Relaxed structures: HfZrGe2O8

Biaxial strain was applied to HfZrGe2O8 in the (001) plane. Positive strain is tensile. The atoms and the rest of the lattice relaxed, so that the only stress is the imposed one.

HfZrGe2O8 (I-4), -3% biaxial strain in the (001) plane, relaxed in PBE (VASP):
{"group": "I-4", "cell": {"a": 4.752, "c": 10.95}, "sites": [["Ge", "2a", 0, 0, 0], ["Ge", "2d", 0, 0.5, 0.75], ["Hf", "2b", 0, 0, 0.5], ["O", "8g", 0.1765, 0.7675, 0.6673], ["O", "8g", 0.1791, 0.2677, 0.0814], ["Zr", "2c", 0, 0.5, 0.25]]}

HfZrGe2O8 (I-4), -4.5% biaxial strain in the (001) plane, relaxed in PBE (VASP):
{"group": "I-4", "cell": {"a": 4.679, "c": 11.133}, "sites": [["Ge", "2a", 0, 0, 0], ["Ge", "2d", 0, 0.5, 0.75], ["Hf", "2b", 0, 0, 0.5], ["O", "8g", 0.1778, 0.767, 0.6673], ["O", "8g", 0.1802, 0.2674, 0.0814], ["Zr", "2c", 0, 0.5, 0.25]]}

HfZrGe2O8 (I-4), -4.5% biaxial strain in the (001) plane, other dimensions held, relaxed in PBE (VASP):
{"group": "I-4", "cell": {"a": 4.679, "c": 10.641}, "sites": [["Ge", "2a", 0, 0, 0], ["Ge", "2d", 0, 0.5, 0.75], ["Hf", "2b", 0, 0, 0.5], ["O", "8g", 0.1767, 0.7658, 0.6644], ["O", "8g", 0.1791, 0.266, 0.0843], ["Zr", "2c", 0, 0.5, 0.25]]}
